Relaxed structures: Mn3Ga

A uniaxial stress strained Mn3Ga along [110]. Positive strain is tensile. The atoms and the rest of the lattice relaxed, so that the only stress is the imposed one.

Mn3Ga (Fm-3m), +1.5% uniaxial strain along [110], spin-polarized, relaxed in PBEsol:
{"group": "Immm", "cell": {"a": 4.082, "b": 4.093, "c": 5.566}, "sites": [["Ga", "2a", 0, 0, 0], ["Mn", "2c", 0, 0, 0.5], ["Mn", "4j", 0, 0.5, 0.2499]]}

Mn3Ga (Fm-3m), +3% uniaxial strain along [110], spin-polarized, relaxed in PBEsol:
{"group": "Immm", "cell": {"a": 4.094, "b": 4.154, "c": 5.507}, "sites": [["Ga", "2a", 0, 0, 0], ["Mn", "2c", 0, 0, 0.5], ["Mn", "4j", 0, 0.5, 0.2497]]}

Mn3Ga (Fm-3m), +4.5% uniaxial strain along [110], spin-polarized, relaxed in PBEsol:
{"group": "Immm", "cell": {"a": 4.099, "b": 4.214, "c": 5.466}, "sites": [["Ga", "2a", 0, 0, 0], ["Mn", "2c", 0, 0, 0.5], ["Mn", "4j", 0, 0.5, 0.2496]]}

Mn3Ga (Fm-3m), +4.5% uniaxial strain along [110], other dimensions held, spin-polarized, relaxed in PBEsol:
{"group": "Immm", "cell": {"a": 4.033, "b": 4.214, "c": 5.703}, "sites": [["Ga", "2a", 0, 0, 0], ["Mn", "2c", 0, 0, 0.5], ["Mn", "4j", 0, 0.5, 0.2488]]}
